Relaxed structures from a DFT study of interstitial F in Si (Fd-3m)

They can include metastable forms, forms that only their symmetry keeps from distorting, and reference structures, such as a clean host or a free molecule. Many lattices were held, and may come from another functional.

A supercell with the defect (1 F and 64 Si atoms, charge -1), relaxed in r2SCAN:
65
Lattice="0 0 10.8796 0 -10.8796 0 10.8796 0 0" pbc="T T T"
Si 0.669 -10.188 0.667
Si 6.106 -10.201 0.679
Si 3.417 -7.48 0.68
Si 8.853 -7.492 0.667
Si 6.123 -4.762 0.685
Si 0.682 -4.745 0.68
Si 8.84 -2.056 0.679
Si 3.399 -2.038 0.685
Si 2.035 -6.123 2.036
Si 7.487 -6.127 2.033
Si 4.759 -3.399 2.037
Si 2.031 -0.671 2.033
Si 7.483 -0.675 2.037
Si 4.759 -8.839 2.05
Si 10.199 -8.839 2.075
Si 10.199 -3.399 2.05
Si 3.399 -10.206 3.397
Si 8.84 -10.201 3.414
Si 0.682 -7.48 3.414
Si 6.123 -7.475 3.397
Si 3.399 -4.762 3.397
Si 8.835 -4.763 3.397
Si 0.686 -2.039 3.397
Si 6.123 -2.039 3.397
Si 2.049 -8.839 4.761
Si 7.469 -8.839 4.761
Si 4.759 -6.122 4.761
Si 10.199 -6.109 4.761
Si 2.036 -3.399 4.761
Si 7.482 -3.399 4.76
Si 4.759 -0.675 4.761
Si 10.199 -0.689 4.761
Si 0.681 -10.201 6.104
Si 6.123 -10.206 6.121
Si 3.399 -7.475 6.121
Si 8.84 -7.48 6.104
Si 0.687 -4.762 6.121
Si 6.123 -4.762 6.121
Si 3.399 -2.039 6.121
Si 8.835 -2.039 6.121
Si 10.199 -8.839 7.447
Si 4.759 -8.838 7.471
Si 2.031 -6.127 7.488
Si 7.483 -6.123 7.484
Si 4.759 -3.399 7.484
Si 10.199 -3.399 7.471
Si 2.035 -0.675 7.485
Si 7.486 -0.672 7.488
Si 3.416 -10.201 8.838
Si 8.852 -10.189 8.85
Si 6.106 -7.48 8.838
Si 3.399 -4.763 8.833
Si 8.84 -4.745 8.838
Si 0.681 -2.055 8.838
Si 6.122 -2.039 8.833
Si 0.669 -7.492 8.851
Si 2.074 -8.838 10.201
Si 7.446 -8.839 10.2
F 10.202 -8.838 10.201
Si 4.759 -6.109 10.2
Si 10.199 -6.084 10.201
Si 2.049 -3.399 10.2
Si 7.469 -3.399 10.2
Si 4.759 -0.689 10.2
Si 10.199 -0.712 10.201

A supercell with the defect (1 F and 216 Si atoms, charge -1), relaxed in r2SCAN:
217
Lattice="0 0 16.3194 0 -16.3194 0 16.3194 0 0" pbc="T T T"
Si 0.668 -15.628 0.668
Si 6.12 -15.64 0.68
Si 11.543 -15.64 0.68
Si 3.417 -12.919 0.68
Si 8.84 -12.919 0.68
Si 14.292 -12.932 0.668
Si 0.681 -10.183 0.68
Si 6.123 -10.197 0.679
Si 11.561 -10.201 0.687
Si 3.403 -7.477 0.679
Si 8.839 -7.479 0.681
Si 14.279 -7.48 0.68
Si 0.681 -4.76 0.68
Si 6.121 -4.761 0.681
Si 11.557 -4.763 0.679
Si 14.279 -2.057 0.68
Si 3.399 -2.039 0.687
Si 8.837 -2.043 0.679
Si 4.763 -14.28 2.047
Si 10.196 -14.278 2.047
Si 2.035 -11.564 2.035
Si 7.479 -11.559 2.04
Si 12.926 -11.566 2.033
Si 4.759 -8.84 2.04
Si 10.198 -8.838 2.038
Si 15.638 -8.836 2.047
Si 2.04 -6.12 2.04
Si 7.479 -6.12 2.04
Si 12.919 -6.119 2.04
Si 4.761 -3.401 2.038
Si 10.2 -3.399 2.04
Si 15.64 -3.403 2.047
Si 2.033 -0.673 2.033
Si 7.48 -0.68 2.04
Si 12.924 -0.675 2.035
Si 15.639 -14.279 2.075
Si 3.399 -15.647 3.399
Si 8.837 -15.639 3.403
Si 14.279 -15.64 3.416
Si 0.681 -12.919 3.416
Si 6.123 -12.921 3.403
Si 11.561 -12.912 3.399
Si 3.396 -10.204 3.395
Si 8.841 -10.2 3.4
Si 14.272 -10.201 3.399
Si 0.679 -7.477 3.403
Si 6.119 -7.481 3.4
Si 11.56 -7.481 3.4
Si 3.4 -4.759 3.4
Si 8.84 -4.76 3.4
Si 14.281 -4.763 3.403
Si 0.688 -2.039 3.399
Si 6.119 -2.04 3.4
Si 11.564 -2.036 3.395
Si 2.046 -14.28 4.764
Si 7.479 -14.279 4.764
Si 12.913 -14.278 4.764
Si 4.759 -11.559 4.759
Si 10.198 -11.561 4.761
Si 15.638 -11.553 4.764
Si 2.04 -8.84 4.759
Si 7.48 -8.84 4.76
Si 12.921 -8.838 4.761
Si 4.759 -6.119 4.76
Si 10.2 -6.12 4.76
Si 15.639 -6.12 4.764
Si 2.038 -3.401 4.761
Si 7.479 -3.399 4.76
Si 12.919 -3.399 4.759
Si 4.761 -0.678 4.761
Si 10.2 -0.68 4.759
Si 15.64 -0.686 4.764
Si 0.681 -15.64 6.119
Si 6.121 -15.641 6.121
Si 11.557 -15.639 6.122
Si 3.403 -12.921 6.122
Si 8.839 -12.919 6.121
Si 14.279 -12.919 6.119
Si 0.679 -10.197 6.122
Si 6.119 -10.2 6.119
Si 11.56 -10.2 6.119
Si 3.4 -7.481 6.119
Si 8.84 -7.48 6.119
Si 14.279 -7.479 6.121
Si 0.681 -4.761 6.121
Si 6.12 -4.76 6.119
Si 11.56 -4.76 6.119
Si 3.4 -2.04 6.119
Si 8.84 -2.04 6.119
Si 14.281 -2.043 6.122
Si 4.764 -14.279 7.48
Si 10.195 -14.279 7.48
Si 15.639 -14.279 7.48
Si 2.04 -11.559 7.48
Si 7.479 -11.559 7.48
Si 12.919 -11.559 7.48
Si 4.759 -8.84 7.48
Si 10.2 -8.84 7.48
Si 15.639 -8.835 7.48
Si 2.04 -6.12 7.48
Si 7.479 -6.12 7.48
Si 12.919 -6.12 7.48
Si 4.759 -3.399 7.48
Si 10.2 -3.399 7.48
Si 15.639 -3.404 7.48
Si 2.04 -0.68 7.48
Si 7.479 -0.68 7.48
Si 12.919 -0.68 7.48
Si 3.403 -15.639 8.837
Si 8.839 -15.641 8.838
Si 14.279 -15.64 8.84
Si 0.681 -12.919 8.84
Si 6.121 -12.919 8.838
Si 11.557 -12.921 8.837
Si 3.4 -10.2 8.84
Si 8.84 -10.2 8.84
Si 14.281 -10.197 8.837
Si 0.681 -7.479 8.838
Si 6.12 -7.48 8.84
Si 11.56 -7.481 8.84
Si 3.4 -4.76 8.84
Si 8.84 -4.76 8.84
Si 14.279 -4.761 8.838
Si 0.679 -2.043 8.837
Si 6.119 -2.04 8.84
Si 11.56 -2.04 8.84
Si 2.046 -14.278 10.196
Si 7.479 -14.279 10.196
Si 12.913 -14.28 10.196
Si 4.761 -11.561 10.199
Si 10.2 -11.559 10.201
Si 15.64 -11.553 10.196
Si 2.038 -8.838 10.199
Si 7.479 -8.84 10.2
Si 12.919 -8.84 10.201
Si 4.759 -6.12 10.2
Si 10.2 -6.119 10.2
Si 15.639 -6.12 10.196
Si 2.04 -3.399 10.201
Si 7.48 -3.399 10.2
Si 12.921 -3.401 10.199
Si 4.759 -0.68 10.201
Si 10.198 -0.678 10.199
Si 15.638 -0.686 10.196
Si 0.681 -15.64 11.543
Si 14.279 -12.919 11.543
Si 6.123 -15.639 11.556
Si 11.561 -15.647 11.56
Si 3.399 -12.912 11.56
Si 8.837 -12.921 11.556
Si 0.688 -10.201 11.56
Si 6.119 -10.2 11.559
Si 11.564 -10.204 11.564
Si 3.4 -7.481 11.559
Si 8.84 -7.481 11.559
Si 14.281 -7.477 11.556
Si 0.679 -4.763 11.556
Si 6.119 -4.76 11.559
Si 11.56 -4.759 11.559
Si 3.396 -2.036 11.564
Si 8.841 -2.04 11.559
Si 14.272 -2.039 11.56
Si 4.763 -14.278 12.913
Si 10.196 -14.28 12.913
Si 15.639 -14.279 12.885
Si 2.033 -11.566 12.927
Si 7.48 -11.559 12.919
Si 12.924 -11.564 12.925
Si 4.761 -8.838 12.922
Si 10.2 -8.84 12.92
Si 15.64 -8.836 12.913
Si 2.04 -6.119 12.919
Si 7.479 -6.12 12.919
Si 12.919 -6.12 12.919
Si 4.759 -3.399 12.92
Si 10.198 -3.401 12.922
Si 15.638 -3.403 12.913
Si 2.035 -0.675 12.925
Si 7.479 -0.68 12.919
Si 12.926 -0.673 12.927
Si 3.417 -15.64 14.279
Si 8.84 -15.64 14.279
Si 14.292 -15.628 14.291
Si 0.668 -12.932 14.291
Si 6.12 -12.919 14.279
Si 11.543 -12.919 14.279
Si 3.399 -10.201 14.272
Si 8.837 -10.197 14.28
Si 14.279 -10.183 14.279
Si 0.681 -7.48 14.279
Si 6.121 -7.479 14.278
Si 11.557 -7.477 14.28
Si 3.403 -4.763 14.28
Si 8.839 -4.761 14.278
Si 14.279 -4.76 14.279
Si 0.681 -2.057 14.279
Si 6.123 -2.043 14.28
Si 11.561 -2.039 14.272
Si 2.075 -14.279 15.64
Si 7.479 -14.279 15.64
Si 12.884 -14.279 15.64
F 15.639 -14.279 15.639
Si 4.763 -11.553 15.639
Si 10.196 -11.553 15.641
Si 15.639 -11.524 15.64
Si 2.046 -8.836 15.639
Si 7.479 -8.835 15.64
Si 12.913 -8.836 15.641
Si 4.764 -6.12 15.64
Si 10.195 -6.12 15.64
Si 15.639 -6.12 15.64
Si 2.046 -3.403 15.641
Si 7.479 -3.404 15.64
Si 12.913 -3.403 15.639
Si 4.763 -0.686 15.641
Si 10.196 -0.686 15.639
Si 15.639 -0.715 15.64

A supercell with the defect (1 F and 64 Si atoms, charge -1), relaxed in HSE06 with r2SCAN's correction to the forces for the k-mesh:
65
Lattice="0 0 10.8634 0 -10.8634 0 10.8634 0 0" pbc="T T T"
Si 0.665 -10.17 0.663
Si 6.097 -10.186 0.679
Si 3.412 -7.469 0.679
Si 8.843 -7.484 0.663
Si 6.114 -4.756 0.684
Si 0.681 -4.738 0.679
Si 8.827 -2.053 0.679
Si 3.393 -2.035 0.684
Si 4.752 -8.825 2.048
Si 2.032 -6.113 2.034
Si 7.478 -6.12 2.028
Si 4.752 -3.393 2.035
Si 10.184 -3.393 2.048
Si 2.026 -0.668 2.028
Si 7.472 -0.674 2.034
Si 10.184 -8.825 2.072
Si 3.393 -10.192 3.391
Si 8.827 -10.186 3.409
Si 0.681 -7.468 3.409
Si 6.114 -7.463 3.391
Si 3.394 -4.755 3.392
Si 8.822 -4.756 3.391
Si 0.686 -2.035 3.391
Si 6.114 -2.036 3.392
Si 2.046 -8.825 4.754
Si 7.457 -8.825 4.754
Si 4.752 -6.113 4.754
Si 10.184 -6.099 4.754
Si 2.033 -3.394 4.754
Si 7.471 -3.394 4.754
Si 4.752 -0.675 4.754
Si 10.183 -0.688 4.754
Si 0.681 -10.186 6.094
Si 6.114 -10.192 6.112
Si 3.393 -7.463 6.112
Si 8.827 -7.469 6.094
Si 0.686 -4.756 6.112
Si 6.114 -4.756 6.111
Si 3.394 -2.036 6.111
Si 8.821 -2.035 6.112
Si 10.184 -8.825 7.436
Si 4.752 -8.825 7.459
Si 2.026 -6.12 7.48
Si 7.472 -6.114 7.474
Si 4.752 -3.394 7.473
Si 10.184 -3.394 7.46
Si 2.032 -0.674 7.474
Si 7.478 -0.668 7.48
Si 3.412 -10.186 8.825
Si 8.842 -10.17 8.84
Si 0.665 -7.485 8.841
Si 6.097 -7.469 8.825
Si 3.393 -4.756 8.819
Si 8.827 -4.738 8.825
Si 0.681 -2.053 8.825
Si 6.114 -2.035 8.819
Si 2.07 -8.825 10.185
Si 7.434 -8.825 10.186
F 10.185 -8.825 10.186
Si 4.752 -6.099 10.185
Si 10.184 -6.075 10.186
Si 2.046 -3.394 10.185
Si 7.458 -3.394 10.185
Si 4.752 -0.688 10.185
Si 10.184 -0.711 10.185

A supercell with the defect (1 F and 64 Si atoms, charge -1), relaxed in PBEsol with r2SCAN's correction to the forces for the k-mesh:
65
Lattice="0 0 10.8716 0 -10.8716 0 10.8716 0 0" pbc="T T T"
Si 0.663 -10.176 0.662
Si 6.099 -10.194 0.68
Si 3.415 -7.474 0.68
Si 8.851 -7.492 0.662
Si 6.119 -4.76 0.686
Si 0.682 -4.74 0.68
Si 8.833 -2.056 0.68
Si 3.395 -2.036 0.686
Si 2.033 -6.119 2.035
Si 7.485 -6.126 2.027
Si 4.755 -3.396 2.036
Si 2.026 -0.667 2.027
Si 7.478 -0.674 2.035
Si 4.755 -8.832 2.051
Si 10.191 -8.832 2.076
Si 10.191 -3.396 2.051
Si 3.395 -10.2 3.393
Si 8.833 -10.194 3.413
Si 0.682 -7.474 3.413
Si 6.119 -7.468 3.393
Si 3.396 -4.759 3.395
Si 8.827 -4.76 3.393
Si 0.688 -2.036 3.393
Si 6.118 -2.037 3.395
Si 2.049 -8.832 4.757
Si 7.462 -8.832 4.757
Si 4.755 -6.118 4.757
Si 10.191 -6.103 4.757
Si 2.034 -3.396 4.757
Si 7.477 -3.396 4.757
Si 4.755 -0.675 4.757
Si 10.191 -0.69 4.757
Si 0.682 -10.194 6.098
Si 6.119 -10.2 6.117
Si 3.395 -7.468 6.117
Si 8.833 -7.474 6.098
Si 0.688 -4.76 6.117
Si 6.118 -4.759 6.116
Si 3.396 -2.037 6.116
Si 8.827 -2.036 6.117
Si 10.191 -8.832 7.438
Si 4.755 -8.832 7.464
Si 2.026 -6.126 7.487
Si 7.478 -6.119 7.479
Si 4.755 -3.396 7.479
Si 10.191 -3.396 7.464
Si 2.033 -0.674 7.479
Si 7.485 -0.667 7.487
Si 3.415 -10.194 8.831
Si 8.851 -10.176 8.849
Si 0.663 -7.492 8.849
Si 6.099 -7.474 8.831
Si 3.395 -4.76 8.825
Si 8.833 -4.74 8.831
Si 0.682 -2.056 8.831
Si 6.119 -2.036 8.825
Si 2.074 -8.832 10.193
Si 7.437 -8.832 10.193
F 10.192 -8.833 10.192
Si 4.755 -6.103 10.193
Si 10.191 -6.078 10.193
Si 2.049 -3.396 10.193
Si 7.462 -3.396 10.193
Si 4.755 -0.69 10.193
Si 10.191 -0.715 10.193
